Relaxed structures: CoAg2CuSn4

One point defect at a time was put into CoAg2CuSn4: Co-on-Ag antisite (next to 2 Co and 6 Sn); Co-on-Sn antisite (6-fold site). The perfect cell has 32 atoms. Its lattice was held, and the atoms relaxed.

CoAg2CuSn4 (P2/m), relaxed in r2SCAN:
{"group": "P2/m", "cell": {"a": 5.399, "b": 4.153, "c": 7.201, "beta": 90.35}, "sites": [["Ag", "1d", 0.5, 0, 0], ["Ag", "1h", 0.5, 0.5, 0.5], ["Co", "1a", 0, 0, 0], ["Cu", "1f", 0, 0.5, 0.5], ["Sn", "2m", 0.2029, 0, 0.3248], ["Sn", "2n", 0.2008, 0.5, 0.844]]}

CoAg2CuSn4 (P2/m), relaxed in PBEsol:
{"group": "P2/m", "cell": {"a": 5.348, "b": 4.116, "c": 7.147, "beta": 90.22}, "sites": [["Ag", "1d", 0.5, 0, 0], ["Ag", "1h", 0.5, 0.5, 0.5], ["Co", "1a", 0, 0, 0], ["Cu", "1f", 0, 0.5, 0.5], ["Sn", "2m", 0.209, 0, 0.325], ["Sn", "2n", 0.2063, 0.5, 0.8429]]}

A neutral Co-on-Ag antisite (next to 2 Co and 6 Sn) in CoAg2CuSn4 (P2/m), 32-atom cell, relaxed in r2SCAN:
{"group": "C2/m", "cell": {"a": 10.798, "b": 16.614, "c": 8.974, "beta": 126.64}, "sites": [["Ag", "2a", 0, 0, 0], ["Ag", "4g", 0, 0.2435, 0], ["Ag", "8j", 0.2451, 0.1268, 0.4907], ["Co", "2b", 0, 0.5, 0], ["Co", "4e", 0.25, 0.25, 0], ["Co", "4i", 0.245, 0.5, 0.9994], ["Cu", "4h", 0, 0.1163, 0.5], ["Cu", "4h", 0, 0.3743, 0.5], ["Sn", "4i", 0.1855, 0.5, 0.6772], ["Sn", "4i", 0.2226, 0, 0.695], ["Sn", "8j", 0.0586, 0.3799, 0.8545], ["Sn", "8j", 0.0774, 0.1234, 0.8453], ["Sn", "8j", 0.1844, 0.2484, 0.6737]]}

A neutral Co-on-Ag antisite (next to 2 Co and 6 Sn) in CoAg2CuSn4 (P2/m), 32-atom cell, relaxed in PBEsol:
{"group": "C2/m", "cell": {"a": 10.697, "b": 16.462, "c": 8.91, "beta": 126.67}, "sites": [["Ag", "2a", 0, 0, 0], ["Ag", "4g", 0, 0.2444, 0], ["Ag", "8j", 0.2457, 0.1267, 0.4917], ["Co", "2b", 0, 0.5, 0], ["Co", "4e", 0.25, 0.25, 0], ["Co", "4i", 0.2449, 0.5, 0.9995], ["Cu", "4h", 0, 0.1166, 0.5], ["Cu", "4h", 0, 0.3744, 0.5], ["Sn", "4i", 0.1893, 0.5, 0.677], ["Sn", "4i", 0.2227, 0, 0.6936], ["Sn", "8j", 0.0567, 0.3796, 0.8524], ["Sn", "8j", 0.0736, 0.1235, 0.8443], ["Sn", "8j", 0.1876, 0.2485, 0.6742]]}

A neutral Co-on-Sn antisite (6-fold site) in CoAg2CuSn4 (P2/m), 32-atom cell, spin-polarized, relaxed in r2SCAN:
32
Lattice="-5.3767 0 7.1844 5.4209 0 7.2172 -5.3988 8.3068 -0.0164" pbc="T T T"
Co 0.023 0 0.043
Sn -4.298 6.209 1.119
Sn -1.136 4.177 2.324
Sn -1.104 0 2.363
Ag -2.655 6.341 3.524
Ag -2.695 2.089 3.612
Cu 0.007 2.09 3.614
Cu -5.392 6.217 3.597
Sn -4.321 4.127 4.825
Sn 1.135 0 4.852
Sn -1.068 6.269 6.029
Sn -1.125 2.071 6.097
Sn -6.524 6.236 6.081
Co 0.024 0 7.22
Ag 2.721 0 7.239
Co -5.397 4.13 7.17
Ag 2.698 4.08 7.174
Ag -2.701 4.227 7.157
Co 0.002 4.177 7.186
Ag -2.617 0 7.439
Sn -4.276 2.098 8.319
Sn -4.355 6.234 8.339
Sn 1.043 2.073 8.356
Co -0.667 0 9.447
Sn -1.114 4.129 9.525
Ag -2.633 1.966 10.725
Cu -5.386 6.304 10.745
Cu 0.012 2.003 10.761
Ag -2.673 6.217 10.813
Sn -4.299 4.179 12.026
Sn 1.118 0 12.094
Sn -1.046 2.038 13.23

A neutral Co-on-Sn antisite (6-fold site) in CoAg2CuSn4 (P2/m), 32-atom cell, spin-polarized, relaxed in PBEsol:
32
Lattice="-5.3344 0 7.1367 5.3624 0 7.1573 -5.3484 8.2311 -0.0103" pbc="T T T"
Co 0.015 0 0.03
Sn -4.289 6.125 1.089
Sn -1.119 0 2.338
Sn -1.188 4.16 2.315
Ag -2.586 6.483 3.378
Ag -2.668 2.073 3.593
Cu 0.011 2.064 3.574
Cu -5.337 6.167 3.564
Sn 1.103 0 4.84
Sn -4.254 4.138 4.776
Sn -1.096 6.205 5.966
Sn -1.173 2.017 6.061
Sn -6.521 6.214 6.05
Ag 2.656 4.039 7.102
Co -5.366 4.123 7.116
Co -0.018 4.108 7.126
Ag -2.692 4.192 7.092
Co 0 0 7.189
Ag 2.683 0 7.171
Ag -2.587 0 7.616
Sn -4.275 2.106 8.236
Sn 1.039 2.042 8.312
Sn -4.309 6.189 8.301
Co -0.561 0 9.416
Sn -1.174 4.071 9.462
Ag -2.572 1.748 10.525
Cu 0.021 2.006 10.707
Cu -5.327 6.225 10.697
Ag -2.654 6.158 10.74
Sn -4.24 4.093 11.923
Sn 1.161 0 12.026
Sn -1.082 2.026 13.112
